Relaxed structures from a DFT study of B on C's site in SiC (F-43m)

They can include metastable forms and reference structures, such as a clean host or a free molecule. Learned potentials proposed many of the starting structures, and made any amorphous part.

A periodic cell (1 B, 35 C and 36 Si atoms, charge -1), relaxed in r2SCAN:
72
Lattice="0 -4.3567 8.7134 8.7134 0 4.3567 -4.3567 8.7134 0" pbc="T T T"
B 1.089 1.09 1.09
C -1.111 3.293 1.092
Si 2.194 -0.014 2.193
Si -0.011 2.196 2.192
Si -2.186 4.37 2.178
Si 0.007 6.525 2.176
C 1.092 -1.11 3.292
C -1.107 1.096 3.289
C 3.292 1.087 3.289
C 1.088 3.292 3.287
C -1.09 5.446 3.273
C 3.266 5.446 3.266
C 1.089 7.619 3.266
Si 2.182 2.185 4.347
Si 0 0.004 4.352
Si 4.369 0.003 4.364
Si -2.182 2.18 4.364
Si 6.542 2.183 4.357
Si 0.001 4.362 4.365
Si 4.358 4.363 4.356
Si -2.179 6.53 4.369
Si 2.175 6.528 4.358
C 3.273 -1.088 5.447
C 1.092 1.099 5.436
C -1.091 3.27 5.447
C 3.271 3.271 5.447
C 1.089 5.446 5.446
C 5.437 5.457 5.449
C 3.245 7.605 5.443
C 5.457 1.092 5.453
C -3.269 5.439 5.457
Si -0.002 -2.177 6.541
Si 2.178 0.01 6.524
Si 6.546 0.003 6.539
Si -0.001 2.18 6.531
Si 4.363 2.182 6.535
Si -2.18 4.354 6.546
Si 2.178 4.359 6.535
Si 0.008 6.534 6.532
Si 4.352 6.547 6.538
C 1.092 -1.066 7.6
C 5.448 -1.087 7.622
C -1.09 1.091 7.621
C 3.271 1.092 7.619
C -3.274 3.245 7.605
C 1.089 3.265 7.622
C 5.443 3.274 7.628
C -1.072 5.449 7.602
C 3.265 5.446 7.627
Si 2.191 -2.162 8.699
Si 6.531 -2.176 8.714
Si 0 -0.003 8.711
Si 4.366 0.006 8.712
Si -2.18 2.185 8.713
Si 2.178 2.175 8.711
Si -0.011 4.356 8.709
Si 4.355 4.359 8.719
C 5.435 -3.269 9.794
C 3.291 -1.068 9.797
C 7.622 -1.089 9.801
C 1.097 1.079 9.801
C 5.444 1.092 9.8
C -1.068 3.243 9.805
C 3.262 3.265 9.8
Si 4.352 -2.176 10.89
Si 2.183 -0.008 10.89
Si 6.534 0.004 10.89
Si 4.356 2.172 10.888
Si 2.167 4.359 10.884
C 7.6 -3.27 11.958
C 5.446 -1.086 11.981
Si 4.342 4.345 13.057

A periodic cell (1 B, 35 C and 36 Si atoms, charge +1, atomic moments summing to 1.2 μB), relaxed in r2SCAN:
72
Lattice="0 -4.3567 8.7134 8.7134 0 4.3567 -4.3567 8.7134 0" pbc="T T T"
B 1.095 1.118 1.089
C -1.106 3.282 1.09
Si 2.232 -0.033 2.232
Si -0.063 2.187 2.236
Si -2.191 4.364 2.186
Si 0.009 6.524 2.181
C 1.086 -1.093 3.28
C -1.124 1.087 3.304
C 3.289 1.101 3.288
C 1.093 3.28 3.281
C -1.091 5.449 3.268
C 3.267 5.446 3.267
C 1.09 7.626 3.264
Si 2.174 6.525 4.345
Si -0.003 0.002 4.367
Si 4.374 -0.003 4.369
Si 2.183 2.182 4.364
Si 6.529 2.183 4.359
Si -0.005 4.359 4.365
Si 4.356 4.356 4.357
Si -2.172 6.528 4.37
C 3.272 -1.085 5.443
C 1.087 1.097 5.442
C -1.091 3.268 5.447
C 3.271 3.271 5.449
C -3.27 5.447 5.448
C 1.102 5.449 5.436
C 5.441 5.452 5.446
C 3.257 7.621 5.448
C 5.451 1.094 5.452
Si 0 -2.175 6.53
Si 2.187 0.01 6.526
Si 6.53 0.001 6.542
Si 0.001 2.179 6.537
Si 4.359 2.182 6.537
Si -2.175 4.356 6.529
Si 2.183 4.357 6.534
Si 0.021 6.536 6.519
Si 4.356 6.535 6.536
C 1.088 -1.073 7.605
C 5.446 -1.088 7.622
C -1.089 1.092 7.626
C 3.271 1.092 7.622
C -3.268 3.265 7.616
C 1.093 3.268 7.621
C 5.442 3.271 7.629
C -1.055 5.444 7.586
C 3.266 5.45 7.624
Si 2.236 -2.167 8.654
Si 6.535 -2.176 8.712
Si 0.002 -0.005 8.716
Si 4.364 0.006 8.706
Si -2.18 2.175 8.716
Si 2.179 2.176 8.709
Si 6.516 2.181 8.732
Si 0.007 4.356 8.705
Si 4.353 4.359 8.713
C 5.441 -3.263 9.795
C 3.286 -1.075 9.803
C 7.619 -1.086 9.804
C 1.092 1.087 9.8
C 5.437 1.091 9.815
C -1.077 3.262 9.797
C 3.264 3.27 9.801
Si 4.364 -2.176 10.89
Si 2.176 -0.009 10.885
Si 6.534 0.001 10.896
Si 4.343 2.17 10.883
Si 2.165 4.353 10.875
C 7.602 -3.255 11.96
C 5.445 -1.085 11.983
Si 4.3 4.327 13.02

A periodic cell (1 B, 35 C and 36 Si atoms, charge +3), relaxed in r2SCAN:
72
Lattice="0 -4.3567 8.7134 8.7134 0 4.3567 -4.3567 8.7134 0" pbc="T T T"
B 1.119 1.128 1.066
C -1.09 3.265 1.083
Si -2.193 4.357 2.195
Si 0.012 6.524 2.19
Si 2.246 -0.043 2.272
Si -0.091 2.179 2.263
C 1.083 -1.089 3.281
C -1.128 1.076 3.308
C 3.289 1.113 3.29
C 1.103 3.268 3.268
C -1.087 5.447 3.263
C 3.267 5.448 3.268
C 1.091 7.636 3.263
Si 2.171 6.52 4.335
Si -0.005 -0.007 4.382
Si 4.38 -0.005 4.373
Si 2.188 2.179 4.379
Si 6.517 2.179 4.358
Si -0.007 4.351 4.366
Si 4.353 4.35 4.358
Si -2.163 6.521 4.378
C 3.273 -1.078 5.439
C 1.081 1.1 5.445
C -1.093 3.268 5.445
C -3.268 5.449 5.445
C 5.445 5.446 5.446
C 1.11 5.451 5.43
C 5.449 1.098 5.453
C 3.271 3.276 5.453
C 3.26 7.624 5.454
Si 0.001 -2.178 6.524
Si 2.193 0.01 6.525
Si 6.519 -0.005 6.541
Si 0 2.177 6.543
Si 4.356 2.181 6.538
Si -2.171 4.356 6.525
Si 2.186 4.358 6.537
Si 0.031 6.537 6.51
Si 4.358 6.525 6.54
C 1.085 -1.066 7.599
C 5.446 -1.086 7.622
C -1.094 1.097 7.629
C 3.269 1.096 7.623
C -3.266 3.283 7.629
C 1.091 3.274 7.62
C 5.446 3.266 7.63
C -1.043 5.449 7.572
C 3.269 5.452 7.627
Si 2.255 -2.163 8.628
Si 6.537 -2.177 8.71
Si 0.005 -0.004 8.716
Si 4.365 0.006 8.697
Si -2.184 2.17 8.722
Si 2.179 2.178 8.704
Si 6.508 2.176 8.738
Si 0.012 4.359 8.704
Si 4.353 4.358 8.711
C 5.442 -3.256 9.795
C 3.287 -1.07 9.803
C 7.615 -1.085 9.808
C 1.089 1.097 9.798
C 5.433 1.091 9.826
C -1.089 3.281 9.791
C 3.265 3.275 9.8
Si 4.369 -2.175 10.89
Si 2.174 -0.012 10.875
Si 6.531 -0.006 10.903
Si 4.331 2.165 10.874
Si 2.162 4.35 10.867
C 7.599 -3.245 11.96
C 5.442 -1.083 11.987
Si 4.261 4.317 13.003

A periodic cell (1 B, 35 C and 36 Si atoms, atomic moments summing to 0.6 μB), relaxed in r2SCAN:
72
Lattice="0 -4.3567 8.7134 8.7134 0 4.3567 -4.3567 8.7134 0" pbc="T T T"
B 1.098 1.119 1.097
C -1.116 3.3 1.091
Si 2.193 -0.054 2.191
Si -0.033 2.205 2.199
Si -2.19 4.37 2.181
Si 0.011 6.519 2.178
C 1.086 -1.112 3.288
C -1.113 1.098 3.289
C 3.274 1.089 3.272
C 1.088 3.297 3.285
C -1.091 5.449 3.272
C 3.268 5.447 3.268
C 1.092 7.622 3.267
Si 2.174 2.182 4.345
Si 4.339 8.67 4.344
Si -0.004 0.003 4.353
Si 4.363 -0.003 4.36
Si 6.537 2.184 4.362
Si -0.002 4.364 4.366
Si 4.356 4.357 4.356
Si -2.178 6.526 4.371
Si 2.174 6.524 4.356
C 3.27 -1.085 5.445
C 1.088 1.099 5.432
C 5.448 1.094 5.447
C -1.091 3.272 5.448
C 3.267 3.269 5.443
C 1.093 5.45 5.446
C 5.436 5.455 5.447
C 3.251 7.611 5.449
C -3.267 5.441 5.457
Si 0.005 -2.174 6.539
Si 2.18 0.015 6.521
Si 6.537 0.004 6.54
Si 0 2.179 6.53
Si 4.358 2.184 6.534
Si -2.174 4.357 6.543
Si 2.177 4.355 6.534
Si 0.012 6.537 6.53
Si 4.349 6.532 6.54
C 1.093 -1.059 7.597
C 5.447 -1.084 7.624
C -1.088 1.088 7.619
C 3.272 1.096 7.619
C -3.266 3.251 7.614
C 1.089 3.265 7.622
C 5.442 3.274 7.627
C 3.263 5.443 7.628
C -1.065 5.453 7.603
Si 2.203 -2.152 8.684
Si 6.533 -2.177 8.714
Si 0.002 -0.003 8.711
Si 4.366 0.011 8.71
Si -2.176 2.17 8.712
Si 2.179 2.176 8.711
Si 6.527 2.183 8.723
Si -0.003 4.354 8.71
Si 4.355 4.358 8.718
C 5.443 -3.267 9.801
C 3.294 -1.063 9.8
C 7.622 -1.09 9.802
C 1.098 1.082 9.8
C 5.445 1.096 9.806
C -1.068 3.242 9.801
C 3.266 3.268 9.805
Si 4.353 -2.178 10.887
Si 2.181 -0.007 10.888
Si 6.534 0 10.89
Si 4.353 2.169 10.887
Si 2.175 4.354 10.889
C 7.619 -3.261 11.978
C 5.444 -1.088 11.98

A periodic cell (1 B, 35 C and 36 Si atoms, charge +2, atomic moments summing to 0.6 μB), relaxed in r2SCAN:
72
Lattice="0 -4.3567 8.7134 8.7134 0 4.3567 -4.3567 8.7134 0" pbc="T T T"
B 1.099 1.144 1.096
C -1.11 3.292 1.091
Si 2.227 -0.052 2.235
Si -0.075 2.194 2.24
Si 2.172 4.35 2.173
Si -2.197 4.367 2.191
Si 0.009 6.523 2.186
C 1.079 -1.089 3.282
C -1.131 1.094 3.306
C 3.275 1.109 3.279
C 1.09 3.29 3.284
C -1.095 5.457 3.27
C 3.267 5.453 3.272
C 1.088 7.635 3.268
Si 2.169 6.524 4.346
Si -0.009 0.004 4.37
Si 4.366 -0.003 4.369
Si 2.175 2.183 4.366
Si 6.524 2.186 4.364
Si -0.011 4.363 4.369
Si 4.353 4.355 4.359
Si -2.174 6.528 4.375
C 3.267 -1.077 5.444
C 1.081 1.103 5.442
C -1.095 3.276 5.45
C 3.266 3.276 5.449
C 1.101 5.457 5.439
C 5.437 5.456 5.447
C 5.443 1.102 5.451
C -3.271 5.452 5.451
C 3.256 7.628 5.455
Si 0.002 -2.171 6.532
Si 2.185 0.016 6.527
Si 6.521 0.004 6.544
Si -0.002 2.181 6.54
Si 4.353 2.187 6.539
Si -2.174 4.36 6.533
Si 2.179 4.358 6.536
Si 0.02 6.54 6.521
Si 4.351 6.529 6.54
C 1.086 -1.062 7.605
C 5.443 -1.08 7.625
C -1.09 1.095 7.627
C 3.267 1.1 7.625
C -3.265 3.273 7.624
C 1.09 3.274 7.624
C 5.439 3.276 7.632
C -1.053 5.453 7.59
C 3.262 5.453 7.628
Si 2.237 -2.159 8.65
Si 6.534 -2.174 8.713
Si 0.002 -0.002 8.719
Si 4.362 0.011 8.707
Si -2.18 2.169 8.719
Si 2.177 2.18 8.711
Si 6.511 2.185 8.736
Si 0.008 4.358 8.709
Si 4.35 4.361 8.716
C 5.444 -3.257 9.802
C 3.286 -1.065 9.808
C 7.617 -1.083 9.806
C 1.091 1.094 9.803
C 5.436 1.097 9.822
C -1.08 3.267 9.798
C 3.264 3.277 9.807
Si 4.362 -2.174 10.891
Si 6.532 0 10.899
Si 4.339 2.168 10.884
Si 2.167 4.353 10.882
C 7.612 -3.245 11.975
C 5.443 -1.081 11.985
Si 4.296 4.311 13.022

A periodic cell (1 B, 35 C and 36 Si atoms, charge +2, atomic moments summing to 1.8 μB), relaxed in r2SCAN:
72
Lattice="0 -4.3567 8.7134 8.7134 0 4.3567 -4.3567 8.7134 0" pbc="T T T"
B 1.09 1.066 1.091
C -1.097 3.283 1.081
Si -0.06 2.245 2.244
Si -2.194 4.369 2.19
Si 0.011 6.522 2.186
Si 2.244 -0.045 2.251
C 1.085 -1.102 3.284
C -1.096 1.086 3.279
C 3.293 1.097 3.294
C 1.103 3.286 3.285
C -1.087 5.446 3.268
C 3.27 5.445 3.268
C 1.09 7.624 3.266
Si 2.168 6.521 4.348
Si 0.003 0.001 4.369
Si 4.378 -0.005 4.373
Si 2.188 2.18 4.369
Si 6.526 2.178 4.355
Si -0.006 4.362 4.372
Si 4.357 4.353 4.358
Si -2.17 6.521 4.373
C 3.269 -1.088 5.449
C 1.086 1.099 5.445
C -1.09 3.27 5.446
C -3.27 5.444 5.446
C 1.095 5.447 5.447
C 5.443 5.449 5.444
C 3.258 7.617 5.446
C 5.452 1.094 5.455
C 3.272 3.27 5.45
Si -0.006 -2.179 6.522
Si 4.371 -2.171 6.529
Si 2.189 0.017 6.522
Si 6.531 -0.003 6.536
Si 0 2.182 6.539
Si 4.359 2.181 6.537
Si -2.183 4.35 6.526
Si 2.183 4.355 6.538
Si 4.357 6.53 6.535
C 1.076 -1.071 7.609
C 5.447 -1.086 7.623
C -1.092 1.097 7.622
C 3.268 1.09 7.626
C -3.269 3.256 7.608
C 1.09 3.271 7.622
C 5.447 3.269 7.626
C -1.082 5.439 7.611
C 3.267 5.45 7.623
Si 2.235 -2.113 8.645
Si 6.536 -2.177 8.711
Si -0.001 0.014 8.713
Si 4.366 0.006 8.703
Si -2.183 2.173 8.715
Si 2.177 2.179 8.709
Si 6.523 2.188 8.727
Si 0.007 4.354 8.712
Si 4.351 4.359 8.712
C 5.44 -3.261 9.794
C 3.278 -1.076 9.813
C 7.619 -1.084 9.8
C 1.093 1.091 9.8
C 5.446 1.089 9.805
C -1.077 3.257 9.796
C 3.265 3.269 9.797
Si 4.367 -2.18 10.896
Si 2.177 0.003 10.889
Si 6.535 0 10.896
Si 4.342 2.165 10.873
Si 2.162 4.351 10.873
C 7.599 -3.257 11.954
C 5.446 -1.085 11.982
Si 4.288 4.307 12.992

A periodic cell (1 B, 71 C and 72 Si atoms, charge -1), relaxed in r2SCAN:
144
Lattice="-8.7134 -6.535 6.535 -8.7134 -6.535 -6.535 8.7134 -6.535 6.535" pbc="T T T"
Si -8.713 -8.707 -4.354
Si -6.522 -6.547 -4.345
C -7.619 -7.647 -3.244
C -5.423 -5.449 -3.244
Si -8.714 -10.893 -2.175
Si -10.891 -8.714 -2.176
Si -6.538 -8.719 -2.172
Si -8.713 -6.537 -2.185
Si -4.35 -6.531 -2.173
C -5.443 -11.98 -1.087
C -11.979 -9.803 -1.089
C -7.623 -9.81 -1.081
C -3.267 -9.801 -1.09
C -9.801 -7.627 -1.086
C -5.444 -7.624 -1.086
C -3.261 -5.445 -1.082
Si -8.713 -13.068 0.003
Si -4.352 -13.068 0.002
Si -10.896 -10.894 0.003
Si -6.535 -10.893 0.003
Si -2.169 -10.891 -0.001
Si -8.714 -8.716 0.003
Si -4.355 -8.712 -0.002
Si -6.537 -6.535 -0.001
Si -2.174 -6.534 0.001
Si -4.358 -4.358 0.002
Si -2.183 -2.184 0.004
C -5.443 -14.158 1.09
C -11.986 -11.982 1.09
C -7.624 -11.982 1.09
C -3.262 -11.981 1.089
B 1.09 -11.981 1.09
C -9.804 -9.806 1.091
C -5.442 -9.805 1.089
C -1.11 -9.779 1.092
C -7.623 -7.626 1.09
C -3.272 -7.617 1.088
C 1.089 -7.627 1.09
C -5.449 -5.446 1.089
C -1.085 -5.446 1.089
C -3.273 -3.274 1.091
C 1.09 -3.266 1.09
C -1.111 -1.113 1.087
Si -10.896 -13.069 2.177
Si -6.534 -13.068 2.177
Si -2.17 -13.072 2.18
Si -13.078 -10.891 2.18
Si -8.712 -10.895 2.177
Si -4.351 -10.894 2.177
Si -0.012 -10.88 2.19
Si -10.891 -8.713 2.181
Si -6.533 -8.716 2.178
Si -2.183 -8.709 2.174
Si 2.179 -8.72 2.18
Si -8.711 -6.535 2.181
Si -4.358 -6.535 2.177
Si 0.003 -6.537 2.178
Si -2.176 -4.358 2.178
Si 2.176 -4.356 2.178
C -11.979 -14.16 3.268
C -7.623 -14.153 3.259
C -3.267 -14.162 3.269
C -9.804 -11.981 3.266
C -5.442 -11.982 3.266
C -1.11 -11.979 3.291
C -11.98 -9.802 3.27
C -7.623 -9.812 3.261
C -3.268 -9.802 3.268
C 1.086 -9.78 3.291
C -9.802 -7.625 3.266
C -5.445 -7.626 3.265
C -1.089 -7.622 3.268
C 3.268 -7.621 3.27
C -3.261 -5.447 3.261
C 1.089 -5.446 3.27
C -1.089 -3.27 3.27
C 3.267 -3.27 3.268
Si 2.18 -10.891 4.35
Si -8.713 -17.427 4.364
Si -10.891 -15.248 4.356
Si -6.538 -15.244 4.352
Si -8.713 -13.07 4.355
Si -4.355 -13.073 4.359
Si -10.89 -10.89 4.358
Si -6.533 -10.894 4.355
Si -2.183 -10.896 4.362
Si -8.709 -8.72 4.351
Si -4.356 -8.715 4.356
Si 0.003 -8.708 4.362
Si 4.357 -8.712 4.358
Si -6.535 -6.537 4.364
Si -2.179 -6.538 4.356
Si 2.18 -6.533 4.359
Si -4.351 -4.361 4.352
Si 4.357 -4.355 4.356
C -7.62 -16.316 5.423
C -9.801 -14.157 5.444
C -5.444 -14.158 5.446
C -7.623 -11.982 5.445
C 1.091 -11.981 5.444
C -9.802 -9.805 5.447
C -5.444 -9.806 5.445
C -1.089 -9.803 5.448
C 3.268 -9.8 5.449
C -7.627 -7.648 5.424
C -3.267 -7.627 5.445
C 5.445 -7.625 5.446
C -5.423 -5.444 5.423
C -1.092 -5.447 5.448
C -3.272 -11.983 5.453
C 1.089 -7.616 5.453
Si -6.522 -17.415 6.523
Si -8.712 -15.256 6.534
Si -4.35 -15.244 6.539
Si -6.536 -13.073 6.536
Si -2.175 -13.07 6.537
Si -8.709 -10.891 6.536
Si -4.358 -10.895 6.537
Si 0.003 -10.894 6.533
Si -6.534 -8.707 6.534
Si -2.178 -8.716 6.533
Si 2.179 -8.711 6.536
Si -8.725 -6.548 6.524
Si -4.365 -6.537 6.534
C -5.423 -16.315 7.622
C -3.26 -14.153 7.625
C -5.449 -11.982 7.625
C -1.084 -11.982 7.625
C -3.262 -9.81 7.624
C 1.09 -9.801 7.624
C -5.424 -7.648 7.628
C -1.092 -7.623 7.623
Si -4.358 -13.07 8.713
Si -2.176 -10.894 8.712
Si 2.176 -10.893 8.715
Si -4.351 -8.719 8.71
Si -0.001 -8.712 8.712
Si 4.357 -8.715 8.716
C -3.273 -11.98 9.796
C 1.09 -11.982 9.805
C -1.089 -9.801 9.8
C 3.268 -9.803 9.8
Si -2.183 -13.067 10.887
C -1.111 -11.984 11.958

A periodic cell (36 C and 36 Si atoms), relaxed in HSE06:
72
Lattice="0 -4.3567 8.7134 8.7134 0 4.3567 -4.3567 8.7134 0" pbc="T T T"
Si 0 0 0
C 1.089 1.089 1.089
C -1.089 3.268 1.089
Si 2.178 0 2.178
Si 0 2.178 2.178
Si -2.178 4.357 2.178
Si 2.178 4.357 2.178
Si 0 6.535 2.178
C 1.089 -1.089 3.268
C -1.089 1.089 3.268
C 3.267 1.089 3.268
C 1.089 3.267 3.268
C -1.089 5.446 3.268
C 3.268 5.446 3.268
C 1.089 7.624 3.268
Si 0 0 4.357
Si 4.357 0 4.357
Si -2.178 2.178 4.357
Si 2.178 2.178 4.357
Si 6.535 2.178 4.357
Si 0 4.357 4.357
Si 4.357 4.357 4.357
Si -2.178 6.535 4.357
Si 2.178 6.535 4.357
C 3.267 -1.089 5.446
C 1.089 1.089 5.446
C 5.446 1.089 5.446
C -1.089 3.267 5.446
C 3.268 3.267 5.446
C -3.268 5.446 5.446
C 1.089 5.446 5.446
C 5.446 5.446 5.446
C 3.268 7.624 5.446
Si 0 -2.178 6.535
Si 4.357 -2.178 6.535
Si 2.178 0 6.535
Si 6.535 0 6.535
Si 0 2.178 6.535
Si 4.357 2.178 6.535
Si -2.178 4.357 6.535
Si 2.178 4.357 6.535
Si 4.357 6.535 6.535
C 1.089 -1.089 7.624
C 5.446 -1.089 7.624
C -1.089 1.089 7.624
C 3.267 1.089 7.624
C -3.268 3.267 7.624
C 1.089 3.268 7.624
C 5.446 3.267 7.624
C -1.089 5.446 7.624
C 3.268 5.446 7.624
Si 2.178 -2.178 8.713
Si 6.535 -2.178 8.713
Si 0 0 8.713
Si 4.357 0 8.713
Si -2.178 2.178 8.713
Si 2.178 2.178 8.713
Si 0 4.357 8.713
Si 4.357 4.357 8.713
C 5.446 -3.268 9.803
C 3.267 -1.089 9.803
C 7.624 -1.089 9.803
C 1.089 1.089 9.803
C 5.446 1.089 9.803
C -1.089 3.267 9.803
C 3.267 3.268 9.803
Si 4.357 -2.178 10.892
Si 6.535 0 10.892
Si 4.357 2.178 10.892
Si 2.178 4.357 10.892
C 7.624 -3.268 11.981
C 5.446 -1.089 11.981

A periodic cell (1 B, 35 C and 36 Si atoms, charge +2, net moment 1 μB), relaxed in HSE06:
72
Lattice="0 -4.3567 8.7134 8.7134 0 4.3567 -4.3567 8.7134 0" pbc="T T T"
B 1.101 1.179 1.095
C -1.113 3.291 1.094
Si -2.201 4.371 2.191
Si 0.011 6.517 2.187
Si 2.249 -0.082 2.257
Si -0.096 2.205 2.26
C 1.075 -1.087 3.28
C -1.135 1.095 3.31
C 3.268 1.11 3.271
C 1.088 3.289 3.286
C 3.264 5.45 3.27
C -1.097 5.457 3.271
C 1.087 7.634 3.268
Si 2.165 6.517 4.343
Si -0.012 0.009 4.373
Si 4.367 -0.004 4.37
Si 2.173 2.186 4.367
Si 6.523 2.189 4.365
Si -0.014 4.365 4.371
Si 4.351 4.352 4.358
Si -2.174 6.525 4.379
C 3.267 -1.077 5.442
C 1.08 1.105 5.442
C 5.442 1.103 5.449
C 3.264 3.275 5.448
C 1.102 5.455 5.44
C 5.433 5.454 5.445
C -1.095 3.275 5.452
C -3.272 5.451 5.454
C 3.256 7.629 5.457
Si 0.004 -2.168 6.532
Si 2.185 0.022 6.524
Si 6.52 0.009 6.546
Si -0.003 2.182 6.542
Si 4.352 2.19 6.538
Si -2.171 4.363 6.532
Si 2.18 4.358 6.538
Si 0.022 6.543 6.519
Si 4.351 6.525 6.54
C 1.09 -1.063 7.605
C 5.445 -1.08 7.624
C -1.089 1.092 7.631
C 3.269 1.101 7.624
C -3.261 3.273 7.627
C 1.09 3.273 7.626
C 5.437 3.277 7.633
C -1.047 5.453 7.587
C 3.262 5.453 7.629
Si 2.26 -2.149 8.63
Si 6.537 -2.171 8.714
Si 0.003 -0.004 8.72
Si 4.364 0.017 8.704
Si -2.18 2.163 8.719
Si 2.177 2.18 8.71
Si 6.508 2.189 8.739
Si 0.012 4.359 8.707
Si 4.349 4.362 8.716
C 5.446 -3.255 9.802
C 3.29 -1.065 9.806
C 7.621 -1.083 9.808
C 1.092 1.092 9.802
C 5.439 1.097 9.825
C -1.081 3.267 9.796
C 3.264 3.276 9.808
Si 4.364 -2.171 10.889
Si 2.17 -0.011 10.884
Si 6.535 0 10.9
Si 4.336 2.163 10.881
Si 2.165 4.35 10.879
C 7.618 -3.243 11.981
C 5.443 -1.083 11.984
Si 4.272 4.28 12.999

A periodic cell (1 B, 35 C and 36 Si atoms, charge +1, net moment 2 μB), relaxed in HSE06:
72
Lattice="0 -4.3567 8.7134 8.7134 0 4.3567 -4.3567 8.7134 0" pbc="T T T"
B 1.094 1.147 1.086
C -1.109 3.281 1.093
Si -2.194 4.368 2.187
Si 0.012 6.519 2.182
Si 2.251 -0.06 2.252
Si -0.082 2.199 2.255
C 1.083 -1.091 3.278
C -1.128 1.089 3.308
C 3.282 1.101 3.279
C 1.089 3.28 3.283
C 3.265 5.442 3.265
C -1.093 5.45 3.27
C 1.09 7.625 3.264
Si 2.17 6.519 4.343
Si -0.007 0.007 4.37
Si 4.375 -0.003 4.369
Si 2.18 2.185 4.364
Si 6.529 2.185 4.36
Si -0.008 4.362 4.368
Si 4.355 4.353 4.355
Si -2.172 6.527 4.374
C 3.273 -1.084 5.441
C 1.086 1.099 5.442
C 5.451 1.095 5.45
C 3.269 3.27 5.447
C 1.103 5.447 5.438
C 5.437 5.45 5.444
C 3.256 7.62 5.449
C -1.093 3.269 5.45
C -3.27 5.446 5.45
Si 0.002 -2.172 6.531
Si 2.187 0.016 6.523
Si 6.53 0.005 6.544
Si -0.001 2.18 6.54
Si 4.358 2.185 6.536
Si -2.173 4.36 6.532
Si 2.183 4.357 6.535
Si 0.024 6.539 6.518
Si 4.355 6.533 6.536
C 1.092 -1.074 7.604
C 5.449 -1.086 7.62
C -1.088 1.088 7.629
C 3.272 1.093 7.621
C -3.266 3.263 7.618
C 1.092 3.267 7.623
C 5.441 3.272 7.63
C -1.049 5.445 7.583
C 3.267 5.45 7.624
Si 2.257 -2.156 8.636
Si 6.538 -2.172 8.711
Si 0.004 -0.007 8.717
Si 4.367 0.011 8.704
Si -2.18 2.169 8.716
Si 2.179 2.176 8.708
Si 6.514 2.185 8.735
Si 0.009 4.358 8.703
Si 4.352 4.361 8.715
C 5.444 -3.263 9.794
C 3.29 -1.075 9.8
C 7.623 -1.087 9.805
C 1.093 1.083 9.799
C 5.44 1.09 9.817
C -1.08 3.261 9.796
C 3.264 3.267 9.801
Si 4.366 -2.173 10.887
Si 2.175 -0.013 10.883
Si 6.536 0 10.898
Si 4.341 2.164 10.88
Si 2.164 4.352 10.873
C 7.608 -3.257 11.966
C 5.446 -1.089 11.982
Si 4.281 4.298 13.001

A periodic cell (1 B, 35 C and 36 Si atoms, charge -1), relaxed in HSE06:
72
Lattice="0 -4.3567 8.7134 8.7134 0 4.3567 -4.3567 8.7134 0" pbc="T T T"
B 1.089 1.09 1.09
C -1.111 3.293 1.092
Si 2.194 -0.014 2.193
Si -0.011 2.196 2.192
Si -2.186 4.37 2.178
Si 0.007 6.525 2.176
C 1.092 -1.11 3.292
C -1.107 1.096 3.289
C 3.292 1.087 3.289
C 1.088 3.292 3.287
C -1.09 5.446 3.273
C 3.266 5.446 3.266
C 1.089 7.619 3.266
Si 2.182 2.185 4.347
Si 0 0.004 4.352
Si 4.369 0.003 4.364
Si -2.182 2.18 4.364
Si 6.542 2.183 4.357
Si 0.001 4.362 4.365
Si 4.358 4.363 4.356
Si -2.179 6.53 4.369
Si 2.175 6.528 4.358
C 3.273 -1.088 5.447
C 1.092 1.099 5.436
C -1.091 3.27 5.447
C 3.271 3.271 5.447
C 1.089 5.446 5.446
C 5.437 5.457 5.449
C 3.245 7.605 5.443
C 5.457 1.092 5.453
C -3.269 5.439 5.457
Si -0.002 -2.177 6.541
Si 2.178 0.01 6.524
Si 6.546 0.003 6.539
Si -0.001 2.18 6.531
Si 4.363 2.182 6.535
Si -2.18 4.354 6.546
Si 2.178 4.359 6.535
Si 0.008 6.534 6.532
Si 4.352 6.547 6.538
C 1.092 -1.066 7.6
C 5.448 -1.087 7.622
C -1.09 1.091 7.621
C 3.271 1.092 7.619
C -3.274 3.245 7.605
C 1.089 3.265 7.622
C 5.443 3.274 7.628
C -1.072 5.449 7.602
C 3.265 5.446 7.627
Si 2.191 -2.162 8.699
Si 6.531 -2.176 8.714
Si 0 -0.003 8.711
Si 4.366 0.006 8.712
Si -2.18 2.185 8.713
Si 2.178 2.175 8.711
Si -0.011 4.356 8.709
Si 4.355 4.359 8.719
C 5.435 -3.269 9.794
C 3.291 -1.068 9.797
C 7.622 -1.089 9.801
C 1.097 1.079 9.801
C 5.444 1.092 9.8
C -1.068 3.243 9.805
C 3.262 3.265 9.8
Si 4.352 -2.176 10.89
Si 2.183 -0.008 10.89
Si 6.534 0.004 10.89
Si 4.356 2.172 10.888
Si 2.167 4.359 10.884
C 7.6 -3.27 11.958
C 5.446 -1.086 11.981
Si 4.342 4.345 13.057
